Orthorhombic CoPt2Cu9 from first principles

CoPt2Cu9 was derived from CoNi2Cu9 (Cmmm; itself made from NiCu3 by substitution) by replacing Ni by Pt.

We optimised the atoms and lattice with plane-wave PBE in VASP, keeping the symmetry. For comparison we relaxed it with the machine-learned potential MACE-MPA-0.

Computing times, on virtual CPUs of a shared server
Method | k-points | One run
PBE (VASP) | 13×13×1 | 4.2 min on 16 CPUs
MACE-MPA-0 | n/a | under 1 s on 1 CPU
One run is the wall time to compute the 12-atom cell from scratch, at fixed geometry with those k-points, plus any analysis of its bands, orbitals and charges, which differs between methods.

A machine-learned potential finds that this structure, once disturbed, distorts and gains at least 43 meV per atom. The density of states is a broadened average over interpolated bands, and can be 20% or more from the value at the Fermi level itself. The spins were started parallel, and another order may lie lower.

The crystal is orthorhombic (Cmmm). Its primitive cell in fractional coordinates:
a, b, c = 2.594, 2.594, 25.882 Å; α, β, γ = 90°, 90°, 117.27°
Co 0 0 0.5
Pt 0 0 0.169
Pt 0 0 0.831
Cu 0.5 0.5 0.4194
Cu 0 0 0.338
Cu 0.5 0.5 0.2573
Cu 0.5 0.5 0.7427
Cu 0 0 0.662
Cu 0.5 0.5 0.5806
Cu 0.5 0.5 0.0805
Cu 0 0 0
Cu 0.5 0.5 0.9195

At 0 K, MACE-MPA-0 finds it unstable, with imaginary vibration at the zone centre (down to 73i cm⁻¹). In PBE it is unstable against its elements.

Method | Formation energy (eV/atom) | Spin moment per atom (μB) | Volume per atom (Å³) | Density of states within 0.4 eV of E_F (states/eV per atom)
PBE | 0.048 | 0.13 | 12.89 | 0.47
MACE-MPA-0 | 0.048 | n/a | 12.89 | n/a

It has no band gap in PBE, and the states at the Fermi level are mainly Co d, Pt d and Cu d. The force field EAM has no result, as it relaxes the crystal to another structure.